RbFePBr (Cc)

The starting structure is that of KFeSe2 (C2/c), with Se replaced by equal parts of P and Br and K replaced by Rb in one ordered arrangement.

The geometry is from PBEsol (VASP, 450 eV cutoff) under symmetry constraints. Single-point runs followed with r2SCAN (VASP).

Computing times, on virtual CPUs of a shared server
Method | k-points | One run
PBEsol (VASP) | 7×7×8 | 2.9 min on 4 CPUs
r2SCAN (VASP) | 7×7×8 | 3.5 min on 8 CPUs
One run is the wall time to compute the 8-atom cell from scratch, at fixed geometry with those k-points, plus any analysis of its bands, orbitals and charges, which differs between methods.

The density of states is a broadened average over interpolated bands, and can be 20% or more from the value at the Fermi level itself. The properties listed below are for a state without spin. A further run found that under PBEsol a magnetic state lies lower, so the missing moment comes from the set-up and isn't that functional's prediction. The formation energy's elemental references include the Br2 molecule and orthorhombic P. The k-mesh alone can make changes of about 3% in the density of states, so its trend here is hardly resolved.

The crystal is monoclinic, Cc (No. 9), with a = 7.323 Å, b = 11.810 Å, c = 5.238 Å, β = 110.9°. Its sites are P 4a (0.309, 0.5943, 0.405); Fe 4a (0.480, 0.5007, 0.240); Br 4a (0.201, 0.1079, 0.099); Rb 4a (0.010, 0.3500, 0.256).

Formation energy (eV/atom): PBEsol gives −0.507
Volume per atom (Å³): PBEsol gives 26.44
Density of states at E_F (states/eV per atom): PBEsol gives 0.64, r2SCAN gives 0.55

It has no band gap in PBEsol, and the states at the Fermi level are mainly Fe d. Local-orbital PBE in the program CP2K disagrees on the volume per atom, giving 29.31 Å³. The machine-learned potential MACE-MPA-0 has no result, as it relaxes the parent to another structure.

At 0 K, local-orbital PBE in the program CP2K finds no imaginary vibration at the zone centre.